Relaxed structures: C30H16N9

Hydrostatic pressure was applied to C30H16N9. The atoms and the lattice relaxed at each pressure.

C30H16N9 (P-1), at 2 GPa, spin-polarized, relaxed in rVV10 (our DFT code) (doubtful):
{"group": "P-1", "cell": {"a": 7.452, "b": 12.095, "c": 12.925, "alpha": 76.4, "beta": 74.23, "gamma": 83.78}, "sites": [["C", "2i", 0.0156, 0.4168, 0.9032], ["C", "2i", 0.0214, 0.7576, 0.2526], ["C", "2i", 0.0299, 0.1367, 0.5276], ["C", "2i", 0.0558, 0.6803, 0.9045], ["C", "2i", 0.0641, 0.0515, 0.1456], ["C", "2i", 0.0732, 0.3624, 0.0004], ["C", "2i", 0.089, 0.4946, 0.7044], ["C", "2i", 0.1064, 0.242, 0.4835], ["C", "2i", 0.1317, 0.0481, 0.5796], ["C", "2i", 0.1469, 0.4565, 0.8028], ["C", "2i", 0.1794, 0.5712, 0.0918], ["C", "2i", 0.2133, 0.755, 0.2468], ["C", "2i", 0.2505, 0.6703, 0.8997], ["C", "2i", 0.2508, 0.0652, 0.1442], ["C", "2i", 0.2708, 0.7018, 0.3431], ["C", "2i", 0.2938, 0.8444, 0.0472], ["C", "2i", 0.2956, 0.0327, 0.2471], ["C", "2i", 0.3082, 0.614, 0.9965], ["C", "2i", 0.3085, 0.0671, 0.5863], ["C", "2i", 0.3174, 0.7587, 0.7045], ["C", "2i", 0.337, 0.1415, 0.9425], ["C", "2i", 0.3393, 0.4546, 0.7955], ["C", "2i", 0.344, 0.8042, 0.1491], ["C", "2i", 0.3453, 0.3771, 0.4534], ["C", "2i", 0.378, 0.1747, 0.544], ["C", "2i", 0.3815, 0.714, 0.8], ["C", "2i", 0.3853, 0.1068, 0.046], ["C", "2i", 0.4245, 0.2929, 0.2101], ["C", "2i", 0.4249, 0.8872, 0.9528], ["C", "2i", 0.4674, 0.1859, 0.8489], ["H", "2i", 0.0088, 0.7198, 0.831], ["H", "2i", 0.0349, 0.3153, 0.4424], ["H", "2i", 0.0749, 0.9645, 0.6147], ["H", "2i", 0.1091, 0.8736, 0.4791], ["H", "2i", 0.1495, 0.8421, 0.0443], ["H", "2i", 0.1958, 0.1321, 0.938], ["H", "2i", 0.2209, 0.3546, 0.9986], ["H", "2i", 0.2261, 0.5281, 0.1644], ["H", "2i", 0.2525, 0.4326, 0.5028], ["H", "2i", 0.3391, 0.4081, 0.3679], ["H", "2i", 0.3827, 0.918, 0.8765], ["H", "2i", 0.3934, 0.0008, 0.6257], ["H", "2i", 0.4267, 0.2125, 0.7718], ["H", "2i", 0.4564, 0.6042, 0.994], ["H", "2i", 0.4872, 0.376, 0.4619], ["H", "2i", 0.4877, 0.8038, 0.4506], ["N", "2i", 0.0348, 0.5184, 0.625], ["N", "2i", 0.09, 0.9623, 0.8516], ["N", "2i", 0.1376, 0.2391, 0.7434], ["N", "2i", 0.2544, 0.7904, 0.6286], ["N", "2i", 0.2634, 0.2985, 0.2192], ["N", "2i", 0.2771, 0.26, 0.4933], ["N", "2i", 0.3216, 0.6573, 0.4214], ["N", "2i", 0.3301, 0.0045, 0.3328], ["N", "2i", 0.4975, 0.4573, 0.791]]}

C30H16N9 (P-1), at 2 GPa, spin-polarized, relaxed in BEEF-vdW (VASP) (doubtful):
{"group": "P-1", "cell": {"a": 7.567, "b": 12.642, "c": 13.24, "alpha": 76.12, "beta": 74.39, "gamma": 85.47}, "sites": [["C", "2i", 0.0119, 0.4173, 0.9075], ["C", "2i", 0.0273, 0.755, 0.247], ["C", "2i", 0.0366, 0.1469, 0.5225], ["C", "2i", 0.0579, 0.6799, 0.9051], ["C", "2i", 0.0685, 0.3634, 0.0016], ["C", "2i", 0.0732, 0.0489, 0.1465], ["C", "2i", 0.0864, 0.4971, 0.713], ["C", "2i", 0.1134, 0.249, 0.4841], ["C", "2i", 0.1342, 0.061, 0.5711], ["C", "2i", 0.1412, 0.4577, 0.8092], ["C", "2i", 0.18, 0.5722, 0.086], ["C", "2i", 0.2162, 0.7548, 0.2401], ["C", "2i", 0.2495, 0.6712, 0.8988], ["C", "2i", 0.2585, 0.0611, 0.1437], ["C", "2i", 0.2711, 0.7032, 0.3341], ["C", "2i", 0.2939, 0.8459, 0.0459], ["C", "2i", 0.3027, 0.0278, 0.2438], ["C", "2i", 0.3062, 0.6154, 0.9925], ["C", "2i", 0.3071, 0.0795, 0.5804], ["C", "2i", 0.3171, 0.7656, 0.7093], ["C", "2i", 0.3309, 0.456, 0.8008], ["C", "2i", 0.3412, 0.1402, 0.9474], ["C", "2i", 0.3449, 0.8046, 0.1445], ["C", "2i", 0.3523, 0.3784, 0.4592], ["C", "2i", 0.3773, 0.1834, 0.5429], ["C", "2i", 0.3783, 0.7164, 0.8015], ["C", "2i", 0.3906, 0.1035, 0.0473], ["C", "2i", 0.4217, 0.8899, 0.9533], ["C", "2i", 0.4309, 0.29, 0.2097], ["C", "2i", 0.4683, 0.1856, 0.8554], ["H", "2i", 0.0117, 0.7199, 0.8348], ["H", "2i", 0.0453, 0.3192, 0.4459], ["H", "2i", 0.0773, 0.9804, 0.6019], ["H", "2i", 0.0983, 0.8632, 0.486], ["H", "2i", 0.1523, 0.8427, 0.0444], ["H", "2i", 0.2016, 0.1318, 0.9445], ["H", "2i", 0.213, 0.3558, 0.9987], ["H", "2i", 0.2259, 0.5298, 0.1557], ["H", "2i", 0.285, 0.4238, 0.5196], ["H", "2i", 0.3195, 0.4169, 0.3838], ["H", "2i", 0.3792, 0.9208, 0.8799], ["H", "2i", 0.3876, 0.0154, 0.6174], ["H", "2i", 0.4268, 0.2135, 0.7814], ["H", "2i", 0.451, 0.6067, 0.9891], ["H", "2i", 0.4915, 0.7963, 0.4503], ["H", "2i", 0.4991, 0.3751, 0.4502], ["N", "2i", 0.037, 0.5234, 0.6342], ["N", "2i", 0.0799, 0.9632, 0.85], ["N", "2i", 0.1298, 0.2442, 0.7469], ["N", "2i", 0.2589, 0.8027, 0.6348], ["N", "2i", 0.2725, 0.2951, 0.2191], ["N", "2i", 0.2809, 0.2659, 0.4951], ["N", "2i", 0.3185, 0.66, 0.4111], ["N", "2i", 0.3363, 0.9994, 0.3274], ["N", "2i", 0.4873, 0.4577, 0.7953]]}
